Computed properties of Sc2AlInS6 (Cm)

Sc2AlInS6 was derived from ScInSe3 (Cmc21) by replacing 50% of the In by Al in an ordered pattern, then replacing Se by S.

How was it computed?
Structure relaxed by rev-vdW-DF2 in the program VASP. Also run on that structure: the hybrid HSE06+D3(BJ) (VASP) and r2SCAN+D3(BJ) (VASP).

Computing times, on virtual CPUs of a shared AMD EPYC server
Method | k-points | One run
rev-vdW-DF2 (VASP) | 7×4×7 | 2.8 min on 4 CPUs
r2SCAN+D3(BJ) (VASP) | 7×4×7 | 6.7 min on 2 CPUs
MS1 (VASP) | 7×4×7 | 7.8 min on 2 CPUs
HSE06+D3(BJ) (VASP) | 4×2×4 | 9.1 min on 16 CPUs
One run is the wall time to compute the 10-atom cell from scratch, at fixed geometry with those k-points, plus any analysis of its bands, orbitals and charges, which differs between methods.

The formation energy's elemental references include the S8 molecule.

Where are the atoms?
data_Sc2AlInS6
_symmetry_space_group_name_H-M 'Cm'
_symmetry_Int_Tables_number 8
_cell_length_a 18.018
_cell_length_b 3.629
_cell_length_c 6.518
_cell_angle_alpha 90
_cell_angle_beta 97.23
_cell_angle_gamma 90
loop_
_atom_site_label
_atom_site_fract_x
_atom_site_fract_y
_atom_site_fract_z
Sc1 0.8353 0 0.5294
Sc2 0.1593 0 0.9662
S1 0.9186 0 0.2476
S2 0.091 0 0.6004
S3 0.7519 0 0.8442
S4 0.2397 0 0.3463
S5 0.5845 0 0.1071
S6 0.4168 0 0.695
Al1 0.6414 0 0.4406
In1 0.3614 0 0.0227

Sc has 6 S at 2.49 to 2.71 Å; Al has 5 S at 2.28 to 2.66 Å; In has 5 S at 2.47 to 2.82 Å.

What does the calculation predict?
Property | rev-vdW-DF2 | HSE06+D3(BJ) | r2SCAN+D3(BJ)
Band gap (eV) | 1.04 | 2.07 | 1.47
Formation energy (eV/atom) | −1.435 | n/a | n/a
Volume per atom (Å³) | 21.14 | n/a | n/a
Harmonic-mean electron mass (m_e) | 0.531 | n/a | 0.555
Harmonic-mean hole mass (m_e) | 0.71 | n/a | 0.72

In rev-vdW-DF2 the gap is indirect; the valence edge is mainly S p; the conduction edge is mainly Sc d and In s.